Relaxed structures: CdZnSSe

In strained CdZnSSe, one Zn atom in 8 was replaced by Al, Mn or Cu. All runs used one cell of 32 atoms, in which the atoms and the lattice normal to the strained plane relaxed.

CdZnSSe (Pmm2), under +0.75% of biaxial strain in the (100) plane ({100} on the underlying tetragonal axes), relaxed in PBEsol:
{"group": "Pmm2", "cell": {"a": 3.968, "b": 4.085, "c": 5.83}, "sites": [["Cd", "1a", 0, 0, 0.9847], ["S", "1b", 0, 0.5, 0.7285], ["Se", "1c", 0.5, 0, 0.2767], ["Zn", "1d", 0.5, 0.5, 0.5101]]}

Al substituting for Zn in CdZnSSe (Pmm2), under +0.75% of biaxial strain in the (100) plane ({100} on the underlying tetragonal axes), 1 in 8, relaxed in PBEsol:
{"group": "Fmm2", "cell": {"a": 15.992, "b": 16.339, "c": 11.661}, "sites": [["Al", "4a", 0, 0, 0.4944], ["Cd", "16e", 0.1242, 0.1267, 0.2558], ["Cd", "16e", 0.1265, 0.1241, 0.7592], ["S", "8d", 0.1217, 0, 0.3878], ["S", "8d", 0.1257, 0, 0.8875], ["S", "16e", 0.1251, 0.2499, 0.8857], ["Se", "8c", 0, 0.1232, 0.6106], ["Se", "8c", 0, 0.1257, 0.1106], ["Se", "16e", 0.2497, 0.1252, 0.6125], ["Zn", "4a", 0, 0, 0.9944], ["Zn", "8b", 0.25, 0.25, 0.4942], ["Zn", "8c", 0, 0.2493, 0.9908], ["Zn", "8d", 0.2493, 0, 0.9978]]}

Mn substituting for Zn in CdZnSSe (Pmm2), under +0.75% of biaxial strain in the (100) plane ({100} on the underlying tetragonal axes), 1 in 8, spin-polarized, relaxed in PBEsol:
{"group": "Fmm2", "cell": {"a": 15.921, "b": 16.339, "c": 11.661}, "sites": [["Cd", "16e", 0.1249, 0.1254, 0.7577], ["Cd", "16e", 0.1257, 0.1255, 0.2574], ["Mn", "4a", 0, 0, 0.4907], ["S", "8d", 0.124, 0, 0.8854], ["S", "8d", 0.128, 0, 0.3847], ["S", "16e", 0.1249, 0.25, 0.8865], ["Se", "8c", 0, 0.1244, 0.1129], ["Se", "8c", 0, 0.126, 0.612], ["Se", "16e", 0.2497, 0.125, 0.6116], ["Zn", "4a", 0, 0, 0.9953], ["Zn", "8b", 0.25, 0.25, 0.495], ["Zn", "8c", 0, 0.249, 0.9958], ["Zn", "8d", 0.2481, 0, 0.9947]]}

Cu substituting for Zn in CdZnSSe (Pmm2), under +0.75% of biaxial strain in the (100) plane ({100} on the underlying tetragonal axes), 1 in 8, relaxed in PBEsol:
{"group": "Fmm2", "cell": {"a": 15.776, "b": 16.339, "c": 11.661}, "sites": [["Cd", "16e", 0.1229, 0.1252, 0.7563], ["Cd", "16e", 0.1253, 0.1237, 0.2604], ["Cu", "4a", 0, 0, 0.4886], ["S", "8d", 0.1237, 0, 0.3884], ["S", "8d", 0.1246, 0, 0.8847], ["S", "16e", 0.1247, 0.2498, 0.8857], ["Se", "8c", 0, 0.1215, 0.607], ["Se", "8c", 0, 0.1249, 0.1129], ["Se", "16e", 0.25, 0.1249, 0.6118], ["Zn", "4a", 0, 0, 0.9954], ["Zn", "8b", 0.25, 0.25, 0.495], ["Zn", "8c", 0, 0.2489, 0.4977], ["Zn", "8d", 0.2497, 0, 0.494]]}
